Relaxed structures from a DFT study of interstitial P in BN (P63/mmc)

They can include metastable forms and reference structures, such as a clean host or a free molecule. Learned potentials proposed many of the starting structures, and made any amorphous part.

A periodic cell (B48N48P, charge -2, net moment 1 μB), relaxed in HSE06:
97
Lattice="3.7508 -6.4965 6.5286 -7.5016 0 6.5286 -5.001 -8.662 0" pbc="T T T"
N -3.743 -7.934 1.732
B -2.491 -7.214 1.651
N -4.987 -5.763 1.705
N -2.486 -5.768 1.653
B -3.735 -5.046 1.676
B -1.23 -5.044 1.675
N -3.735 -3.605 1.699
N -1.234 -3.597 1.736
B -3.735 -9.382 1.775
B -4.992 -7.205 1.797
B -2.489 -2.879 1.79
B 0.024 -2.877 1.776
B -1.237 -0.711 1.773
N -6.238 -7.907 1.933
N -2.504 -1.448 1.922
N 0.033 -1.444 1.914
N -0.018 -7.196 4.652
B -0.001 -5.759 4.712
N 1.236 -5.025 4.659
B -3.743 -12.273 4.801
N -2.487 -11.542 4.831
N -1.236 -9.376 4.823
B -1.231 -7.922 4.792
B -6.255 -3.6 4.807
B -4.999 -1.423 4.817
N -4.994 -11.539 4.915
B -2.48 -10.101 4.884
N -8.737 -9.372 4.924
B -8.737 -7.93 4.916
N -2.493 -7.207 4.9
B -7.488 -5.769 4.903
B -2.496 -5.763 4.907
N -6.238 -5.05 4.904
N -3.745 -5.04 4.947
N -1.254 -5.036 4.851
B -3.75 -3.594 4.933
B -1.244 -3.598 4.914
N -4.994 -2.877 4.868
B -7.491 -10.093 4.967
B -4.986 -10.099 4.967
N -6.237 -9.376 5.008
N -3.735 -9.375 4.959
B -6.237 -7.933 5.003
B -3.736 -7.93 4.969
N -7.485 -7.212 4.973
N -4.988 -7.211 4.995
B -4.992 -5.768 4.963
N -2.494 -2.875 4.958
P 2.504 -7.214 6.094
N -6.238 -12.264 8.144
B -7.492 -11.541 8.115
N -7.493 -10.099 8.111
B -8.74 -9.375 8.139
N -8.746 -7.933 8.137
N -3.74 -3.599 8.118
N -3.738 -12.259 8.226
B -4.989 -11.533 8.177
B -2.487 -11.536 8.204
N -9.989 -10.097 8.187
N -4.989 -10.096 8.186
N -2.483 -10.099 8.159
B -6.243 -9.361 8.201
B -3.735 -9.362 8.221
B -1.235 -9.377 8.199
N -1.234 -7.937 8.211
B -7.48 -7.219 8.215
B -2.497 -7.22 8.24
N -7.489 -5.766 8.208
N -2.487 -5.768 8.2
B -6.224 -5.049 8.236
B -3.75 -5.049 8.209
B -1.239 -5.05 8.192
N -6.237 -3.598 8.196
B -4.989 -2.879 8.167
B -3.735 -13.7 8.324
N -6.252 -7.938 8.293
N -3.727 -7.94 8.3
B 0.011 -7.218 8.314
N -4.987 -5.754 8.294
N 0.017 -5.769 8.266
B -4.989 -7.211 8.688
N -4.989 -7.208 10.462
B -7.479 -14.425 11.237
N -8.718 -13.694 11.18
B -4.986 -10.11 11.223
N -6.239 -9.403 11.165
N -3.734 -9.405 11.188
B -6.196 -7.906 11.235
N -2.462 -7.199 11.201
B -4.991 -5.818 11.238
B -8.733 -12.277 11.283
B -6.237 -12.264 11.342
N -4.984 -11.554 11.348
N -7.485 -11.543 11.315
B -7.474 -10.096 11.275
B -3.786 -7.906 11.251
N -6.226 -13.704 11.36

A periodic cell (B48N48P, charge -3), relaxed in HSE06:
97
Lattice="3.7508 -6.4965 6.5286 -7.5016 0 6.5286 -5.001 -8.662 0" pbc="T T T"
B -3.872 -9.356 1.585
N -3.746 -3.606 1.715
B -1.193 -0.747 1.703
B -2.516 -7.215 1.814
N -2.493 -5.76 1.782
B -3.744 -5.043 1.784
B -1.24 -5.042 1.759
N -1.243 -3.612 1.842
B -2.494 -2.875 1.798
N -2.518 -1.456 1.827
N -4.998 -5.749 1.856
N -3.734 -7.899 2.015
B -4.996 -7.196 2.009
B 0.017 -2.872 1.962
N -6.25 -7.902 2.085
N -4.974 -10.16 2.259
B -5.018 -1.413 4.675
N -8.751 -9.368 4.808
N -1.253 -9.376 4.843
B -8.75 -7.927 4.812
N -0.008 -7.211 4.799
B -6.27 -3.597 4.79
N -5.008 -2.871 4.804
N -2.496 -11.547 4.882
B -7.506 -10.091 4.899
B -4.999 -10.106 4.914
B -2.502 -10.107 4.901
B -1.247 -7.929 4.879
N -7.502 -7.209 4.939
B -7.504 -5.766 4.888
B 0.027 -5.768 4.93
N -6.251 -5.049 4.896
B -3.764 -3.588 4.904
N -2.503 -2.877 4.937
B -3.739 -12.296 4.969
N -4.996 -11.555 5
N -6.254 -9.379 4.968
N -3.748 -9.378 4.982
B -6.252 -7.937 4.952
B -3.75 -7.938 4.968
N -5.001 -7.21 4.988
N -2.501 -7.208 4.973
B -5.003 -5.767 4.951
B -2.498 -5.764 4.966
N 1.274 -5.066 5.003
N -3.753 -5.038 4.951
N -1.245 -5.046 4.972
B -1.247 -3.602 4.977
N -10.028 -10.089 8.048
N -6.242 -12.268 8.111
B -7.5 -11.545 8.073
N -7.508 -10.102 8.067
N -5 -10.102 8.111
B -8.784 -9.383 8.082
B -6.256 -9.377 8.083
B -3.747 -9.373 8.125
N -6.257 -7.939 8.08
N -3.743 -7.936 8.096
N -1.243 -7.94 8.132
B -7.509 -7.219 8.142
B -2.492 -7.216 8.125
N -4.992 -5.769 8.095
N -2.488 -5.768 8.085
B -1.228 -5.057 8.131
B -3.746 -5.045 8.104
N -3.748 -3.598 8.069
B -5.008 -2.861 8.122
B -4.989 -11.545 8.154
N -2.497 -10.097 8.154
B -1.241 -9.379 8.173
N -8.759 -7.934 8.157
B -4.998 -7.214 8.172
B 0.02 -7.228 8.235
N -7.492 -5.774 8.215
N 0.02 -5.771 8.22
B -6.238 -5.044 8.191
N -3.742 -12.258 8.267
B -2.492 -11.536 8.269
N -6.241 -3.61 8.256
B -3.717 -13.714 8.369
N -5.064 -7.222 10.775
B -7.486 -14.418 11.045
N -8.726 -13.678 11.03
N -2.469 -7.195 10.954
B -6.247 -7.918 11.086
N -6.234 -13.696 11.215
B -8.747 -12.281 11.229
B -4.995 -10.097 11.245
N -6.256 -9.377 11.206
N -3.753 -9.407 11.203
B -6.251 -12.259 11.276
N -7.498 -11.534 11.268
N -5.001 -11.545 11.341
B -7.496 -10.093 11.293
B -3.801 -7.904 11.329
B -4.917 -5.866 11.465
P -4.049 -7.008 13.043

A periodic cell (B48N48P, charge +3), relaxed in DD-RSH-CAM:
97
Lattice="3.7508 -6.4965 6.5286 -7.5016 0 6.5286 -5.001 -8.662 0" pbc="T T T"
P -5 -7.192 0.796
B -1.226 -5.031 1.683
N -1.248 -3.596 1.685
B -2.489 -2.879 1.731
B 0.007 -2.896 1.675
B -3.747 -9.426 1.825
B -2.453 -7.176 1.838
N -2.492 -5.755 1.79
N -3.75 -3.603 1.774
N -2.493 -1.426 1.763
N 0.001 -1.437 1.775
B -1.248 -0.763 1.846
B -3.702 -5.012 1.866
N -6.19 -7.892 1.967
N -3.812 -7.893 1.963
N -5.005 -5.825 1.978
B -5 -7.206 2.836
N -5 -7.224 4.376
B -3.749 -12.285 4.809
N -2.495 -11.565 4.791
B -2.484 -10.127 4.85
N -6.251 -9.39 4.847
N -3.748 -9.393 4.824
B -6.302 -7.979 4.763
B -3.698 -7.979 4.761
N -7.502 -7.231 4.825
N -2.5 -7.23 4.84
B -7.514 -5.779 4.85
B -5.003 -5.72 4.77
N -6.252 -5.059 4.839
N 1.255 -5.064 4.789
N -4.999 -11.558 4.875
B -7.515 -10.119 4.913
B -4.999 -10.127 4.856
N -8.757 -9.392 4.893
N -1.247 -9.397 4.877
B -8.77 -7.956 4.856
B -1.234 -7.958 4.888
N 0.003 -7.229 4.883
B -2.49 -5.778 4.875
B 0.006 -5.787 4.861
N -3.753 -5.061 4.856
N -1.249 -5.063 4.896
B -6.256 -3.599 4.896
B -3.754 -3.602 4.923
B -1.251 -3.619 4.908
N -5.003 -2.891 4.912
N -2.501 -2.894 4.932
B -5.012 -1.447 4.878
N -6.257 -12.25 8.142
B -7.511 -11.528 8.122
N -7.511 -10.082 8.14
B -6.259 -9.36 8.135
N -6.254 -7.919 8.111
N -3.749 -7.925 8.111
B -5 -7.199 8.102
B -2.5 -7.2 8.133
N -7.501 -5.759 8.145
N -4.999 -5.758 8.068
N -2.494 -5.759 8.097
B -6.245 -5.042 8.111
B -3.748 -5.036 8.087
N -6.252 -3.596 8.138
N -3.755 -3.589 8.096
B -5.002 -2.881 8.148
B -5.03 -11.514 8.19
N -10.01 -10.083 8.233
N -5.006 -10.083 8.152
B -8.749 -9.367 8.207
B -3.76 -9.36 8.174
N -8.764 -7.918 8.244
N -1.242 -7.928 8.194
B -7.494 -7.197 8.164
B -0.003 -7.203 8.245
N 0.01 -5.755 8.248
B -1.259 -5.028 8.155
N -3.764 -12.25 8.303
N -2.498 -10.098 8.265
B -1.249 -9.362 8.257
B -3.8 -13.671 8.365
B -2.555 -11.502 8.379
N -8.753 -13.725 11.037
B -7.508 -14.446 11.188
B -8.75 -12.285 11.186
B -5 -5.785 11.182
N -6.259 -13.727 11.323
B -6.254 -12.282 11.338
N -7.504 -11.567 11.323
B -3.755 -7.948 11.344
N -5 -7.222 11.319
N -2.506 -7.219 11.329
N -5.001 -11.561 11.396
B -7.496 -10.121 11.388
B -5.004 -10.113 11.41
N -6.252 -9.395 11.417
N -3.753 -9.391 11.412
B -6.248 -7.951 11.388

A periodic cell (B48N48P, charge +2, net moment 1 μB), relaxed in DD-RSH-CAM:
97
Lattice="3.7508 -6.4965 6.5286 -7.5016 0 6.5286 -5.001 -8.662 0" pbc="T T T"
P -4.595 -6.957 0.595
N -1.245 -3.588 1.737
B 0.002 -2.871 1.707
B -3.763 -9.4 1.819
B -1.22 -5.022 1.779
N -3.748 -3.601 1.802
B -2.491 -2.868 1.757
N -2.505 -1.43 1.762
N -0.009 -1.42 1.813
B -2.444 -7.174 1.946
B -1.271 -0.715 1.921
N -3.795 -7.881 1.965
N -4.992 -5.816 1.979
N -2.472 -5.742 1.954
B -3.702 -5.004 1.964
N -6.293 -7.945 2.181
B -5.075 -7.246 2.714
N -5.004 -7.226 4.368
B -6.299 -7.975 4.734
B -3.716 -7.973 4.73
B -5.005 -5.741 4.743
B -3.755 -12.288 4.808
N -2.5 -11.567 4.767
B -2.492 -10.126 4.829
N -3.752 -9.393 4.817
B -8.768 -7.956 4.842
N -2.506 -7.232 4.833
B -7.515 -5.784 4.844
N -6.252 -5.064 4.833
N 1.248 -5.066 4.785
N -5.003 -11.559 4.891
B -7.514 -10.118 4.927
B -5.005 -10.125 4.864
N -8.76 -9.393 4.893
N -6.254 -9.391 4.879
N -1.251 -9.4 4.854
B -1.241 -7.959 4.879
N -7.508 -7.23 4.85
N -0.003 -7.232 4.882
B -2.496 -5.781 4.875
B 0 -5.789 4.87
N -3.758 -5.063 4.853
N -1.254 -5.065 4.915
B -6.259 -3.608 4.885
B -3.758 -3.606 4.925
B -1.254 -3.62 4.927
N -5.008 -2.893 4.907
N -2.505 -2.896 4.949
B -5.011 -1.449 4.866
N -6.26 -12.258 8.131
B -7.51 -11.531 8.108
N -7.515 -10.083 8.134
N -5.007 -10.096 8.142
B -6.259 -9.368 8.13
N -6.255 -7.923 8.12
N -3.754 -7.933 8.094
B -5.003 -7.203 8.099
B -2.503 -7.21 8.109
N -5.002 -5.76 8.065
N -2.5 -5.766 8.074
B -6.244 -5.033 8.126
B -3.75 -5.038 8.074
B -1.255 -5.041 8.134
N -6.254 -3.586 8.148
N -3.758 -3.59 8.085
B -5.005 -2.871 8.138
B -5.018 -11.537 8.19
N -10.019 -10.075 8.215
N -2.504 -10.111 8.235
B -8.756 -9.364 8.209
B -3.762 -9.373 8.155
B -1.255 -9.375 8.245
N -1.253 -7.94 8.17
B -7.491 -7.194 8.199
B -0.009 -7.21 8.235
N -7.495 -5.754 8.195
N -0.004 -5.767 8.233
N -3.76 -12.267 8.325
N -8.756 -7.915 8.289
B -3.776 -13.714 8.426
B -2.546 -11.529 8.358
N -8.762 -13.731 11.014
B -7.509 -14.452 11.15
B -8.756 -12.285 11.14
B -5.01 -5.79 11.189
N -6.261 -13.729 11.27
B -6.256 -12.284 11.288
N -7.507 -11.565 11.251
B -7.5 -10.121 11.348
B -3.76 -7.951 11.33
N -5.006 -7.228 11.303
N -2.509 -7.224 11.304
N -5.006 -11.564 11.38
B -5.006 -10.117 11.393
N -6.255 -9.398 11.394
N -3.756 -9.393 11.403
B -6.253 -7.954 11.379

A periodic cell (B48N48P, charge +1, net moment 2 μB), relaxed in DD-RSH-CAM:
97
Lattice="3.7508 -6.4965 6.5286 -7.5016 0 6.5286 -5.001 -8.662 0" pbc="T T T"
B -5.005 -7.226 1.103
N -3.748 -7.95 1.22
B -3.748 -5.056 1.391
B -1.252 -0.734 1.389
N -2.505 -5.784 1.462
N -3.751 -3.622 1.528
N -2.497 -1.45 1.523
N -0.001 -1.449 1.457
B -1.254 -5.06 1.584
N -1.252 -3.617 1.585
B -2.5 -2.895 1.553
B -0.002 -2.894 1.578
P -4.936 -7.198 3.495
N 1.245 -5.033 4.848
B -3.754 -12.254 4.896
N -2.501 -11.534 4.879
N 0 -7.2 4.919
B -0.001 -5.757 4.92
B -5.005 -1.426 4.913
N -5.005 -11.53 4.98
B -7.513 -10.094 5.043
B -2.491 -10.101 4.995
N -8.754 -9.367 4.965
N -1.25 -9.368 4.956
B -8.764 -7.926 4.978
B -1.234 -7.928 5.021
N -1.256 -5.038 5.001
B -6.258 -3.578 5.007
B -1.254 -3.593 4.996
N -5.002 -2.87 4.983
N -2.503 -2.869 5.017
B -5.001 -10.101 5.115
N -7.514 -7.199 5.135
B -2.492 -5.754 5.144
B -7.512 -5.749 5.08
B -3.752 -3.58 5.06
N -6.258 -9.376 5.17
N -3.742 -9.381 5.171
N -2.484 -7.204 5.196
N -6.258 -5.023 5.158
N -3.746 -5.024 5.2
B -6.312 -7.955 5.265
B -3.691 -7.96 5.292
N -5.003 -7.203 5.347
B -5.004 -5.691 5.284
N -2.507 -14.447 7.748
N -1.252 -12.274 7.748
B -3.755 -13.723 7.94
B -2.503 -11.555 7.948
B -11.252 -9.396 7.934
B -9.999 -7.225 7.938
N -3.748 -12.282 8.015
N -10.009 -10.109 8.095
N -2.498 -10.122 8.109
B -8.757 -9.391 8.14
B -1.248 -9.395 8.114
N -8.762 -7.947 8.106
B 0.003 -7.228 8.105
N 0.006 -5.783 8.091
N -6.25 -12.281 8.193
B -7.502 -11.557 8.217
B -5 -11.562 8.15
N -7.506 -10.113 8.21
N -5 -10.119 8.209
B -6.254 -9.396 8.23
B -3.749 -9.399 8.198
N -3.75 -7.952 8.237
N -1.246 -7.952 8.174
N -6.257 -7.949 8.236
B -7.51 -7.226 8.193
B -2.495 -7.228 8.225
N -7.508 -5.783 8.192
N -5.004 -5.783 8.248
N -2.498 -5.783 8.235
B -6.257 -5.058 8.222
B -3.749 -5.059 8.247
B -1.245 -5.062 8.181
N -6.255 -3.614 8.182
N -3.754 -3.616 8.227
B -5.004 -2.892 8.177
B -5.003 -7.228 8.264
B -7.501 -14.42 11.347
N -8.753 -13.698 11.329
N -5.003 -7.202 11.344
B -5.006 -5.758 11.34
N -6.248 -13.698 11.392
B -8.749 -12.254 11.354
B -6.252 -12.254 11.396
N -7.5 -11.53 11.364
B -7.498 -10.088 11.405
B -5 -10.089 11.422
N -6.248 -9.367 11.392
N -3.751 -9.364 11.428
B -6.251 -7.924 11.389
B -3.751 -7.92 11.369
N -2.499 -7.201 11.364
N -4.998 -11.535 11.46

A periodic cell (B48N48P, net moment 1 μB), relaxed in DD-RSH-CAM:
97
Lattice="3.7508 -6.4965 6.5286 -7.5016 0 6.5286 -5.001 -8.662 0" pbc="T T T"
N -3.738 -7.955 1.214
B -4.991 -7.22 1.153
B -3.751 -5.058 1.397
B -1.249 -0.73 1.406
N -2.506 -5.786 1.471
N -3.749 -3.619 1.53
N -2.496 -1.448 1.528
N 0.001 -1.448 1.463
B -1.256 -5.063 1.586
N -1.251 -3.617 1.586
B -2.499 -2.895 1.557
B -0.001 -2.892 1.579
P -5.138 -7.285 3.57
B -3.75 -12.252 4.902
N -2.502 -11.526 4.875
N -1.248 -9.364 4.944
N 0.006 -7.201 4.92
B 0.003 -5.757 4.923
N 1.25 -5.033 4.858
B -4.999 -1.425 4.92
N -4.998 -11.537 4.988
B -7.5 -10.093 5.05
B -2.5 -10.087 4.977
N -8.755 -9.37 4.967
B -8.759 -7.919 4.991
B -6.27 -7.936 5.013
B -1.238 -7.921 5.009
N -1.245 -5.036 5
B -6.251 -3.59 5.005
B -1.25 -3.592 5.002
N -4.999 -2.872 4.985
N -2.5 -2.875 5.026
B -5.013 -10.099 5.101
N -3.747 -9.372 5.136
N -7.539 -7.192 5.133
B -7.517 -5.763 5.083
B -2.487 -5.751 5.129
N -6.255 -5.029 5.146
B -3.746 -3.587 5.06
N -6.26 -9.401 5.158
N -2.475 -7.196 5.174
N -3.735 -5.024 5.189
B -3.704 -7.935 5.25
B -4.99 -5.716 5.255
N -4.986 -7.194 5.442
N -1.249 -12.264 7.73
N -2.5 -14.444 7.771
B -3.748 -13.721 7.95
B -2.495 -11.556 7.94
B -11.248 -9.39 7.938
B -10.001 -7.23 7.949
N -3.745 -12.279 8.012
B -4.997 -11.56 8.143
N -10.007 -10.111 8.099
N -2.497 -10.12 8.102
B -8.755 -9.391 8.14
B -1.248 -9.394 8.112
N -8.759 -7.948 8.115
B 0.005 -7.225 8.109
N 0.009 -5.781 8.091
N -6.248 -12.281 8.189
B -7.5 -11.555 8.212
N -7.505 -10.112 8.209
N -4.997 -10.118 8.203
B -6.251 -9.393 8.219
B -3.747 -9.396 8.191
N -3.748 -7.95 8.242
N -1.244 -7.95 8.172
B -7.507 -7.227 8.187
B -2.495 -7.228 8.222
N -7.507 -5.781 8.193
N -2.497 -5.783 8.233
B -6.255 -5.059 8.219
B -3.751 -5.059 8.245
B -1.244 -5.062 8.178
N -6.255 -3.614 8.182
N -3.751 -3.615 8.227
B -5.003 -2.892 8.177
N -6.257 -7.95 8.251
B -5.005 -7.23 8.26
N -5.003 -5.784 8.256
N -8.753 -13.696 11.337
B -7.499 -14.418 11.364
N -6.256 -13.693 11.409
B -8.754 -12.251 11.362
B -6.253 -12.251 11.411
N -7.504 -11.528 11.368
B -7.5 -10.087 11.406
B -5.002 -10.088 11.434
N -6.25 -9.363 11.4
N -3.749 -9.37 11.436
B -6.246 -7.921 11.395
B -3.747 -7.927 11.38
N -4.996 -7.2 11.357
N -2.501 -7.201 11.375
B -5.002 -5.756 11.351
N -5.003 -11.529 11.477

A periodic cell (B48N48P, charge -1), relaxed in DD-RSH-CAM:
97
Lattice="3.7508 -6.4965 6.5286 -7.5016 0 6.5286 -5.001 -8.662 0" pbc="T T T"
B -5.004 -7.228 1.207
N -3.745 -7.952 1.259
B -3.754 -5.062 1.423
B -1.25 -0.728 1.42
N -2.504 -5.784 1.48
N -3.75 -3.622 1.543
N -2.497 -1.452 1.539
N -0.001 -1.451 1.478
B -1.253 -5.063 1.588
N -1.252 -3.618 1.591
B -2.501 -2.897 1.567
B 0 -2.894 1.585
P -4.972 -7.198 3.667
B -3.752 -12.256 4.905
N -2.501 -11.538 4.882
N -1.255 -9.366 4.94
N 0.007 -7.199 4.929
B 0.004 -5.757 4.932
N 1.253 -5.036 4.858
B -4.993 -1.433 4.912
N -4.998 -11.543 4.986
B -7.491 -10.092 5.033
B -2.513 -10.092 4.983
N -8.751 -9.367 4.952
B -8.75 -7.915 4.967
B -6.247 -7.92 5.045
B -1.251 -7.914 5.013
N -1.238 -5.034 5.014
B -6.258 -3.598 5
B -1.248 -3.595 5.007
N -5 -2.873 4.976
N -2.495 -2.873 5.024
B -5 -10.1 5.085
N -6.255 -9.394 5.125
N -3.746 -9.398 5.126
B -3.753 -7.919 5.059
N -7.533 -7.188 5.09
B -4.998 -5.762 5.066
B -2.488 -5.754 5.122
B -7.515 -5.749 5.052
N -6.277 -5.016 5.117
B -3.742 -3.6 5.056
N -2.466 -7.192 5.157
N -3.725 -5.018 5.166
N -5.008 -7.202 5.536
N -2.512 -14.45 7.778
N -1.252 -12.272 7.779
B -3.751 -13.725 7.964
N -3.748 -12.282 8.026
B -2.498 -11.557 7.971
B -11.254 -9.389 7.968
B -10.004 -7.228 7.97
B -4.997 -11.559 8.147
N -10.008 -10.109 8.111
N -2.497 -10.119 8.118
B -8.756 -9.39 8.149
B -1.248 -9.395 8.123
N -8.76 -7.948 8.12
B 0.002 -7.23 8.115
N 0.003 -5.786 8.1
N -6.25 -12.279 8.191
B -7.504 -11.556 8.214
N -7.505 -10.113 8.212
N -5.001 -10.118 8.205
B -6.253 -9.39 8.22
B -3.749 -9.395 8.189
N -1.246 -7.952 8.178
B -7.506 -7.228 8.188
B -5.001 -7.227 8.247
B -2.5 -7.23 8.214
N -7.507 -5.783 8.191
N -2.496 -5.784 8.23
B -6.254 -5.06 8.213
B -3.751 -5.062 8.236
B -1.247 -5.061 8.178
N -6.253 -3.613 8.185
N -3.753 -3.615 8.228
B -5.003 -2.891 8.181
N -3.749 -7.953 8.252
N -6.256 -7.948 8.252
N -5.003 -5.78 8.262
N -8.753 -13.7 11.336
B -7.5 -14.421 11.358
N -6.257 -13.695 11.395
B -8.755 -12.254 11.365
B -6.259 -12.251 11.402
N -7.508 -11.527 11.365
B -7.511 -10.081 11.404
B -5.006 -10.086 11.429
N -6.255 -9.363 11.399
N -3.756 -9.362 11.438
B -6.252 -7.921 11.397
B -3.748 -7.925 11.378
N -4.999 -7.203 11.357
N -2.497 -7.203 11.371
B -5.003 -5.761 11.353
N -5.016 -11.525 11.464

A periodic cell (B48N48P, charge -2, net moment 1 μB), relaxed in DD-RSH-CAM:
97
Lattice="3.7508 -6.4965 6.5286 -7.5016 0 6.5286 -5.001 -8.662 0" pbc="T T T"
N -3.743 -7.934 1.736
B -2.491 -7.214 1.662
N -4.986 -5.764 1.71
N -2.486 -5.768 1.665
B -3.735 -5.046 1.685
B -1.23 -5.044 1.687
N -3.735 -3.606 1.707
N -1.234 -3.598 1.743
B -3.736 -9.382 1.775
B -4.993 -7.205 1.795
B -2.489 -2.879 1.792
B 0.023 -2.876 1.779
B -1.237 -0.711 1.779
N -6.238 -7.907 1.924
N -2.504 -1.448 1.917
N 0.032 -1.443 1.908
N -0.019 -7.195 4.65
B -0.001 -5.759 4.712
N 1.235 -5.024 4.657
B -3.744 -12.273 4.794
N -2.487 -11.542 4.821
N -1.236 -9.376 4.815
B -1.232 -7.922 4.786
N -1.255 -5.036 4.848
B -6.255 -3.601 4.802
B -4.998 -1.422 4.811
N -4.995 -11.538 4.906
B -2.48 -10.101 4.872
N -8.736 -9.372 4.915
N -3.735 -9.375 4.945
B -8.737 -7.93 4.905
N -2.494 -7.206 4.892
B -7.488 -5.769 4.893
B -2.496 -5.763 4.9
N -6.238 -5.051 4.896
N -3.745 -5.04 4.938
B -3.751 -3.593 4.925
B -1.244 -3.597 4.907
N -4.994 -2.876 4.861
N -2.494 -2.875 4.95
B -7.491 -10.093 4.955
B -4.987 -10.098 4.953
N -6.237 -9.375 4.993
B -6.237 -7.933 4.985
B -3.737 -7.93 4.954
N -7.485 -7.212 4.958
N -4.988 -7.211 4.977
B -4.992 -5.768 4.951
P 2.504 -7.213 6.087
B -7.492 -11.54 8.129
N -7.494 -10.099 8.124
N -3.74 -3.598 8.133
N -6.238 -12.264 8.155
N -3.738 -12.259 8.231
B -4.989 -11.533 8.186
B -2.486 -11.537 8.212
N -9.989 -10.096 8.195
N -4.989 -10.095 8.195
N -2.482 -10.099 8.173
B -8.74 -9.375 8.151
B -6.243 -9.362 8.211
B -3.734 -9.363 8.232
B -1.235 -9.377 8.211
N -8.747 -7.933 8.151
N -1.233 -7.937 8.222
B -7.481 -7.219 8.226
N -7.489 -5.766 8.218
N -2.487 -5.768 8.21
B -6.224 -5.048 8.247
B -3.75 -5.049 8.221
B -1.24 -5.049 8.203
N -6.237 -3.597 8.208
B -4.989 -2.879 8.179
B -3.735 -13.7 8.322
N -6.254 -7.939 8.298
N -3.724 -7.941 8.307
B -2.496 -7.221 8.251
B 0.012 -7.219 8.316
N -4.987 -5.752 8.302
N 0.016 -5.769 8.271
B -4.989 -7.211 8.683
N -4.989 -7.209 10.465
B -7.479 -14.425 11.235
N -8.717 -13.693 11.176
B -4.986 -10.11 11.222
N -6.239 -9.404 11.163
N -3.734 -9.406 11.185
B -6.199 -7.908 11.231
B -3.783 -7.908 11.246
N -2.461 -7.198 11.197
B -4.991 -5.815 11.234
B -8.732 -12.277 11.278
B -6.237 -12.265 11.338
N -4.985 -11.555 11.343
N -7.485 -11.543 11.312
B -7.473 -10.097 11.271
N -6.226 -13.703 11.355

A periodic cell (B48N48P, charge -3), relaxed in DD-RSH-CAM:
97
Lattice="3.7508 -6.4965 6.5286 -7.5016 0 6.5286 -5.001 -8.662 0" pbc="T T T"
B -3.865 -9.355 1.59
N -3.749 -3.607 1.721
B -1.197 -0.747 1.697
B -2.516 -7.216 1.816
N -2.492 -5.763 1.78
N -4.996 -5.746 1.847
B -3.742 -5.043 1.785
B -1.243 -5.04 1.759
N -1.243 -3.61 1.837
B -2.497 -2.878 1.801
N -2.519 -1.46 1.829
B 0.019 -2.875 1.95
N -3.738 -7.894 2.006
B -4.999 -7.193 1.989
N -6.253 -7.898 2.067
N 0.026 -1.501 2.238
B -5.013 -1.411 4.682
N -8.745 -9.369 4.808
N -1.255 -9.375 4.84
B -8.75 -7.928 4.806
N -0.01 -7.21 4.798
B -6.268 -3.598 4.785
N -5.007 -2.871 4.803
N -2.497 -11.548 4.872
B -7.5 -10.091 4.892
B -4.999 -10.108 4.898
B -2.502 -10.109 4.894
B -6.253 -7.935 4.931
B -1.249 -7.928 4.873
N -7.503 -7.208 4.922
B -7.505 -5.767 4.872
B -5.006 -5.768 4.936
B 0.024 -5.766 4.916
N -6.252 -5.05 4.882
N -3.755 -5.04 4.94
B -3.764 -3.59 4.898
N -2.505 -2.877 4.929
B -3.741 -12.296 4.951
N -4.997 -11.557 4.986
N -6.25 -9.375 4.955
N -3.748 -9.379 4.967
B -3.751 -7.939 4.952
N -5.001 -7.211 4.969
N -2.502 -7.207 4.96
B -2.499 -5.764 4.956
N 1.271 -5.065 4.981
N -1.248 -5.045 4.96
B -1.249 -3.601 4.965
N -6.242 -12.267 8.121
B -7.5 -11.544 8.087
N -10.023 -10.092 8.075
N -7.51 -10.102 8.082
N -4.998 -10.097 8.119
B -8.783 -9.382 8.101
B -6.257 -9.38 8.092
B -3.743 -9.374 8.134
N -6.256 -7.942 8.089
N -3.747 -7.938 8.104
N -1.244 -7.938 8.148
B -7.506 -7.218 8.15
B -2.495 -7.219 8.142
N -4.989 -5.768 8.102
N -2.486 -5.772 8.101
B -1.229 -5.055 8.144
B -3.742 -5.046 8.118
N -3.746 -3.599 8.084
B -5.006 -2.863 8.137
B -4.991 -11.541 8.158
N -2.493 -10.098 8.164
B -1.241 -9.375 8.186
N -8.756 -7.933 8.17
B -5 -7.213 8.177
B 0.021 -7.23 8.247
N -7.495 -5.773 8.215
N 0.016 -5.773 8.227
B -6.238 -5.049 8.193
N -3.746 -12.254 8.263
B -2.494 -11.537 8.27
N -6.237 -3.616 8.258
B -3.722 -13.71 8.363
N -5.068 -7.224 10.801
N -8.721 -13.675 11.042
N -2.466 -7.197 10.975
B -7.486 -14.42 11.066
B -6.25 -7.921 11.1
N -6.234 -13.696 11.221
B -8.744 -12.278 11.229
B -4.993 -10.096 11.244
N -6.257 -9.381 11.212
N -3.751 -9.409 11.206
B -6.249 -12.26 11.274
N -7.494 -11.533 11.27
N -5.001 -11.544 11.333
B -7.499 -10.093 11.292
B -3.801 -7.906 11.341
B -4.918 -5.861 11.464
P -4.05 -7.006 13.049
